Relaxed structures: Sr2FeReO6

In Sr2FeReO6, one Sr atom in 6 was replaced by K or Ba. All runs used one cell of 30 atoms, in which the atoms and the lattice relaxed.

K substituting for Sr in Sr2FeReO6 (I4/m), 1 in 6, spin-polarized, relaxed in r2SCAN (doubtful):
{"group": "I-4", "cell": {"a": 5.558, "c": 23.644}, "sites": [["Fe", "2a", 0, 0, 0], ["Fe", "4e", 0, 0, 0.3318], ["K", "2c", 0, 0.5, 0.25], ["O", "4e", 0, 0, 0.0848], ["O", "4e", 0, 0, 0.2473], ["O", "4e", 0, 0, 0.4189], ["O", "8g", 0.211, 0.7245, 0.4997], ["O", "8g", 0.2322, 0.7442, 0.835], ["O", "8g", 0.2386, 0.7516, 0.1645], ["Re", "2b", 0, 0, 0.5], ["Re", "4e", 0, 0, 0.1672], ["Sr", "2d", 0, 0.5, 0.75], ["Sr", "4f", 0, 0.5, 0.0858], ["Sr", "4f", 0, 0.5, 0.5846]]}

K substituting for Sr in Sr2FeReO6 (I4/m), 1 in 6, spin-polarized, relaxed in PBEsol:
{"group": "I-4", "cell": {"a": 5.524, "c": 23.61}, "sites": [["Fe", "2a", 0, 0, 0], ["Fe", "4e", 0, 0, 0.3313], ["K", "2c", 0, 0.5, 0.25], ["O", "4e", 0, 0, 0.0848], ["O", "4e", 0, 0, 0.2471], ["O", "4e", 0, 0, 0.4193], ["O", "8g", 0.2026, 0.7182, 0.4996], ["O", "8g", 0.2259, 0.738, 0.8349], ["O", "8g", 0.2321, 0.7451, 0.1639], ["Re", "2b", 0, 0, 0.5], ["Re", "4e", 0, 0, 0.1672], ["Sr", "2d", 0, 0.5, 0.75], ["Sr", "4f", 0, 0.5, 0.0861], ["Sr", "4f", 0, 0.5, 0.585]]}

Ba substituting for Sr in Sr2FeReO6 (I4/m), 1 in 6, spin-polarized, relaxed in r2SCAN (doubtful):
{"group": "I-4", "cell": {"a": 5.582, "c": 23.8}, "sites": [["Ba", "2c", 0, 0.5, 0.25], ["Fe", "2a", 0, 0, 0], ["Fe", "4e", 0, 0, 0.334], ["O", "4e", 0, 0, 0.0838], ["O", "4e", 0, 0, 0.2475], ["O", "4e", 0, 0, 0.4192], ["O", "8g", 0.2135, 0.7262, 0.5], ["O", "8g", 0.23, 0.7402, 0.8346], ["O", "8g", 0.2343, 0.7444, 0.1641], ["Re", "2b", 0, 0, 0.5], ["Re", "4e", 0, 0, 0.1653], ["Sr", "2d", 0, 0.5, 0.75], ["Sr", "4f", 0, 0.5, 0.0831], ["Sr", "4f", 0, 0.5, 0.5838]]}

Ba substituting for Sr in Sr2FeReO6 (I4/m), 1 in 6, spin-polarized, relaxed in PBEsol (doubtful):
{"group": "I-4", "cell": {"a": 5.541, "c": 23.786}, "sites": [["Ba", "2c", 0, 0.5, 0.25], ["Fe", "2a", 0, 0, 0], ["Fe", "4e", 0, 0, 0.3341], ["O", "4e", 0, 0, 0.0843], ["O", "4e", 0, 0, 0.2469], ["O", "4e", 0, 0, 0.4195], ["O", "8g", 0.2064, 0.7203, 0.5], ["O", "8g", 0.2194, 0.731, 0.8339], ["O", "8g", 0.2232, 0.7349, 0.1637], ["Re", "2b", 0, 0, 0.5], ["Re", "4e", 0, 0, 0.1653], ["Sr", "2d", 0, 0.5, 0.75], ["Sr", "4f", 0, 0.5, 0.0828], ["Sr", "4f", 0, 0.5, 0.5839]]}
